Relaxed structures: Pd5Bi

A uniaxial stress strained Pd5Bi along [100]. Positive strain is tensile. The atoms and the rest of the lattice relaxed, so that the only stress is the imposed one.

Pd5Bi (Cmme), relaxed in HSE06:
{"group": "Cmme", "cell": {"a": 5.738, "b": 7.866, "c": 8.651}, "sites": [["Bi", "4g", 0, 0.25, 0.1797], ["Pd", "4a", 0.25, 0, 0], ["Pd", "4g", 0, 0.25, 0.5049], ["Pd", "4g", 0, 0.25, 0.8306], ["Pd", "8l", 0.25, 0, 0.3371]]}

Pd5Bi (Cmme), +0.75% uniaxial strain along [100], relaxed in r2SCAN:
{"group": "Cmme", "cell": {"a": 5.775, "b": 7.854, "c": 8.68}, "sites": [["Bi", "4g", 0, 0.25, 0.1772], ["Pd", "4a", 0.25, 0, 0], ["Pd", "4g", 0, 0.25, 0.506], ["Pd", "4g", 0, 0.25, 0.8276], ["Pd", "8l", 0.25, 0, 0.339]]}

Pd5Bi (Cmme), +0.75% uniaxial strain along [100], relaxed in PBEsol:
{"group": "Cmme", "cell": {"a": 5.725, "b": 7.784, "c": 8.621}, "sites": [["Bi", "4g", 0, 0.25, 0.1754], ["Pd", "4a", 0.25, 0, 0], ["Pd", "4g", 0, 0.25, 0.5062], ["Pd", "4g", 0, 0.25, 0.8265], ["Pd", "8l", 0.25, 0, 0.3395]]}

Pd5Bi (Cmme), +0.75% uniaxial strain along [100], relaxed in HSE06:
{"group": "Cmme", "cell": {"a": 5.781, "b": 7.823, "c": 8.648}, "sites": [["Bi", "4g", 0, 0.25, 0.1796], ["Pd", "4a", 0.25, 0, 0], ["Pd", "4g", 0, 0.25, 0.5048], ["Pd", "4g", 0, 0.25, 0.8307], ["Pd", "8l", 0.25, 0, 0.337]]}

Pd5Bi (Cmme), +1.5% uniaxial strain along [100], relaxed in r2SCAN:
{"group": "Cmme", "cell": {"a": 5.817, "b": 7.812, "c": 8.675}, "sites": [["Bi", "4g", 0, 0.25, 0.1772], ["Pd", "4a", 0.25, 0, 0], ["Pd", "4g", 0, 0.25, 0.506], ["Pd", "4g", 0, 0.25, 0.8277], ["Pd", "8l", 0.25, 0, 0.3388]]}

Pd5Bi (Cmme), +1.5% uniaxial strain along [100], relaxed in PBEsol:
{"group": "Cmme", "cell": {"a": 5.768, "b": 7.741, "c": 8.618}, "sites": [["Bi", "4g", 0, 0.25, 0.1754], ["Pd", "4a", 0.25, 0, 0], ["Pd", "4g", 0, 0.25, 0.5063], ["Pd", "4g", 0, 0.25, 0.8266], ["Pd", "8l", 0.25, 0, 0.3394]]}

Pd5Bi (Cmme), +1.5% uniaxial strain along [100], relaxed in HSE06:
{"group": "Cmme", "cell": {"a": 5.824, "b": 7.779, "c": 8.645}, "sites": [["Bi", "4g", 0, 0.25, 0.1794], ["Pd", "4a", 0.25, 0, 0], ["Pd", "4g", 0, 0.25, 0.5048], ["Pd", "4g", 0, 0.25, 0.8308], ["Pd", "8l", 0.25, 0, 0.3368]]}

Pd5Bi (Cmme), +2.25% uniaxial strain along [100], relaxed in r2SCAN:
{"group": "Cmme", "cell": {"a": 5.86, "b": 7.77, "c": 8.671}, "sites": [["Bi", "4g", 0, 0.25, 0.1772], ["Pd", "4a", 0.25, 0, 0], ["Pd", "4g", 0, 0.25, 0.5061], ["Pd", "4g", 0, 0.25, 0.8279], ["Pd", "8l", 0.25, 0, 0.3387]]}

Pd5Bi (Cmme), +2.25% uniaxial strain along [100], relaxed in PBEsol:
{"group": "Cmme", "cell": {"a": 5.811, "b": 7.697, "c": 8.616}, "sites": [["Bi", "4g", 0, 0.25, 0.1754], ["Pd", "4a", 0.25, 0, 0], ["Pd", "4g", 0, 0.25, 0.5063], ["Pd", "4g", 0, 0.25, 0.8268], ["Pd", "8l", 0.25, 0, 0.3392]]}

Pd5Bi (Cmme), +2.25% uniaxial strain along [100], relaxed in HSE06:
{"group": "Cmme", "cell": {"a": 5.867, "b": 7.734, "c": 8.644}, "sites": [["Bi", "4g", 0, 0.25, 0.1794], ["Pd", "4a", 0.25, 0, 0], ["Pd", "4g", 0, 0.25, 0.5048], ["Pd", "4g", 0, 0.25, 0.8308], ["Pd", "8l", 0.25, 0, 0.3367]]}

Pd5Bi (Cmme), +2.25% uniaxial strain along [100], other dimensions held, relaxed in r2SCAN:
{"group": "Cmme", "cell": {"a": 5.86, "b": 7.895, "c": 8.686}, "sites": [["Bi", "4g", 0, 0.25, 0.1777], ["Pd", "4a", 0.25, 0, 0], ["Pd", "4g", 0, 0.25, 0.5064], ["Pd", "4g", 0, 0.25, 0.8279], ["Pd", "8l", 0.25, 0, 0.3388]]}

Pd5Bi (Cmme), +2.25% uniaxial strain along [100], other dimensions held, relaxed in PBEsol:
{"group": "Cmme", "cell": {"a": 5.811, "b": 7.826, "c": 8.625}, "sites": [["Bi", "4g", 0, 0.25, 0.1758], ["Pd", "4a", 0.25, 0, 0], ["Pd", "4g", 0, 0.25, 0.5066], ["Pd", "4g", 0, 0.25, 0.8268], ["Pd", "8l", 0.25, 0, 0.3394]]}

Pd5Bi (Cmme), +2.25% uniaxial strain along [100], other dimensions held, relaxed in HSE06:
{"group": "Cmme", "cell": {"a": 5.867, "b": 7.866, "c": 8.651}, "sites": [["Bi", "4g", 0, 0.25, 0.1802], ["Pd", "4a", 0.25, 0, 0], ["Pd", "4g", 0, 0.25, 0.5051], ["Pd", "4g", 0, 0.25, 0.8312], ["Pd", "8l", 0.25, 0, 0.3367]]}
